Relaxed structures: Ge3Si13

One point defect at a time was put into Ge3Si13: Si vacancy (site 9 of 9); Si-on-Ge antisite (site 3 of 3); Li interstitial. The perfect cell has 32 atoms. Its lattice was held, and the atoms relaxed.

Ge3Si13 (Pmm2), relaxed in PBEsol:
{"group": "Pmm2", "cell": {"a": 3.874, "b": 7.748, "c": 10.919}, "sites": [["Ge", "1c", 0.5, 0, 0.4999], ["Ge", "1c", 0.5, 0, 0.9999], ["Ge", "1d", 0.5, 0.5, 0], ["Si", "1a", 0, 0, 0.3723], ["Si", "1a", 0, 0, 0.8714], ["Si", "1b", 0, 0.5, 0.3762], ["Si", "1b", 0, 0.5, 0.8724], ["Si", "1d", 0.5, 0.5, 0.5001], ["Si", "2g", 0, 0.251, 0.749], ["Si", "2g", 0, 0.251, 0.251], ["Si", "2h", 0.5, 0.2504, 0.1281], ["Si", "2h", 0.5, 0.2532, 0.6258]]}

A neutral Si vacancy (site 9 of 9) in Ge3Si13 (Pmm2), 32-atom cell, relaxed in PBEsol:
31
Lattice="7.7489 0 0 3.8744 -7.7483 0 -3.8744 0 -10.9194" pbc="T T T"
Ge 1.937 -0.268 -10.797
Ge 1.937 -3.536 -10.729
Si -1.937 -1.942 -9.57
Si 5.812 -5.905 -9.534
Si 1.937 -5.696 -9.535
Si 0.005 -1.964 -8.274
Si 3.869 -1.964 -8.274
Si 0.001 -5.81 -8.197
Si 3.873 -5.81 -8.197
Si -0.001 -0.034 -6.907
Si 3.875 -0.034 -6.907
Si -0.006 -3.865 -6.85
Si 3.88 -3.865 -6.85
Si 1.937 -3.879 -5.487
Si 5.812 -3.875 -5.461
Ge -1.937 -0.008 -5.469
Ge 1.937 -0.004 -5.492
Si 1.937 -5.764 -4.058
Si 5.812 -5.809 -4.068
Si 1.937 -1.967 -4.114
Si 5.812 -1.965 -4.082
Si 3.879 -5.795 -2.694
Si 7.744 -5.795 -2.694
Si 0.017 -1.946 -2.746
Si 3.857 -1.946 -2.746
Si -0.036 -0.027 -1.367
Si 3.91 -0.027 -1.367
Si 3.931 -3.837 -1.335
Si 7.693 -3.837 -1.335
Ge 5.812 -7.694 -0.023
Ge 9.686 -3.922 -0.032

A neutral Si-on-Ge antisite (site 3 of 3) in Ge3Si13 (Pmm2), 32-atom cell, relaxed in PBEsol:
{"group": "Fmm2", "cell": {"a": 7.749, "b": 15.497, "c": 21.839}, "sites": [["Ge", "4a", 0, 0, 0.25], ["Ge", "4a", 0, 0, 0.5], ["Ge", "4a", 0, 0, 0.9999], ["Ge", "8c", 0, 0.2496, 0.75], ["Si", "4a", 0, 0, 0.7499], ["Si", "8b", 0.25, 0.25, 0.1862], ["Si", "8b", 0.25, 0.25, 0.4378], ["Si", "8c", 0, 0.1234, 0.8131], ["Si", "8c", 0, 0.1254, 0.3141], ["Si", "8c", 0, 0.1264, 0.0631], ["Si", "8c", 0, 0.1267, 0.5629], ["Si", "8c", 0, 0.25, 0], ["Si", "8d", 0.2469, 0, 0.6866], ["Si", "8d", 0.2498, 0, 0.4361], ["Si", "16e", 0.2495, 0.1252, 0.8752], ["Si", "16e", 0.2495, 0.1252, 0.6247]]}

A neutral Li interstitial in Ge3Si13 (Pmm2), 32-atom cell, relaxed in PBEsol:
33
Lattice="7.7489 0 0 3.8744 -7.7483 0 -3.8744 0 -10.9194" pbc="T T T"
Si 1.937 -5.808 -9.501
Si 5.812 -5.808 -9.501
Si -1.991 -1.94 -9.468
Si 1.991 -1.94 -9.468
Si 3.874 -5.804 -8.175
Si 7.749 -5.802 -8.174
Si 0 -1.944 -8.159
Si 3.874 -1.944 -8.098
Si 3.874 -7.742 -6.856
Si 7.749 -7.726 -6.836
Si 0 -3.879 -6.812
Si 3.874 -3.897 -6.793
Si 1.934 -3.87 -5.462
Si 5.815 -3.87 -5.462
Ge -1.934 -0.005 -5.46
Ge 1.934 -0.005 -5.46
Si 1.937 -5.784 -4.103
Si 5.812 -5.784 -4.103
Si 1.933 -1.965 -4.086
Si 5.815 -1.965 -4.086
Si 3.874 -5.85 -2.778
Si 7.749 -5.755 -2.776
Si 0 -1.946 -2.752
Si 3.874 -1.946 -2.757
Si 7.749 -7.685 -1.463
Si 3.874 -3.938 -1.45
Si 7.749 -3.856 -1.402
Si 0 -0.018 -1.417
Ge 5.802 -7.733 -0.002
Ge 9.695 -7.733 -0.002
Ge 5.82 -3.888 0
Ge 9.678 -3.888 0
Li 3.874 -1.935 -0.009
